Relaxed structures: Pd2Au3

The outermost plane of Pd on both faces of a (100) film of Pd2Au3 was replaced by Co, Ag or Pt. The film has 10 atoms in its cell. They relaxed, at the in-plane lattice that an earlier step gave it.

A (100) film of Pd2Au3, about 8 Å thick ({211} on the underlying cubic axes), relaxed in PBEsol (Quantum ESPRESSO):
10
Lattice="6.9448 0 0 0 2.863 0 0 0 20.3117" pbc="T T F"
Pd 6.819 0 6.668
Au 4.578 1.431 7.332
Au 2.308 0 8.056
Au 0.01 1.431 8.97
Pd 4.621 0 9.778
Pd 2.375 1.431 10.534
Au 0.041 0 11.342
Au 4.688 1.431 12.255
Au 2.418 0 12.979
Pd 0.177 1.431 13.644

A (100) film of Pd2Au3, about 8 Å thick ({211} on the underlying cubic axes), with Co for the outermost Pd, spin-polarized, relaxed in PBEsol (Quantum ESPRESSO):
10
Lattice="6.9448 0 0 0 2.863 0 0 0 20.0451" pbc="T T F"
Co 6.72 0 6.751
Au 4.595 1.431 7.148
Au 2.285 0 7.896
Au 0.02 1.431 8.832
Pd 4.614 0 9.625
Pd 2.382 1.431 10.42
Au 0.031 0 11.213
Au 4.711 1.431 12.149
Au 2.401 0 12.897
Co 0.276 1.431 13.294

A (100) film of Pd2Au3, about 8 Å thick ({211} on the underlying cubic axes), with Ag for the outermost Pd, relaxed in PBEsol (Quantum ESPRESSO):
10
Lattice="6.9448 0 0 0 2.863 0 0 0 20.0451" pbc="T T F"
Ag 6.868 0 6.415
Au 4.586 1.431 7.19
Au 2.32 0 7.954
Au 0.019 1.431 8.81
Pd 4.634 0 9.629
Pd 2.362 1.431 10.416
Au 0.032 0 11.235
Au 4.676 1.431 12.091
Au 2.41 0 12.855
Ag 0.128 1.431 13.63

A (100) film of Pd2Au3, about 8 Å thick ({211} on the underlying cubic axes), with Pt for the outermost Pd, relaxed in PBEsol (Quantum ESPRESSO):
10
Lattice="6.9448 0 0 0 2.863 0 0 0 20.0451" pbc="T T F"
Pt 6.848 0 6.564
Au 4.601 1.431 7.153
Au 2.34 0 7.894
Au 0.028 1.431 8.859
Pd 4.606 0 9.632
Pd 2.39 1.431 10.413
Au 0.023 0 11.186
Au 4.656 1.431 12.151
Au 2.395 0 12.893
Pt 0.148 1.431 13.481
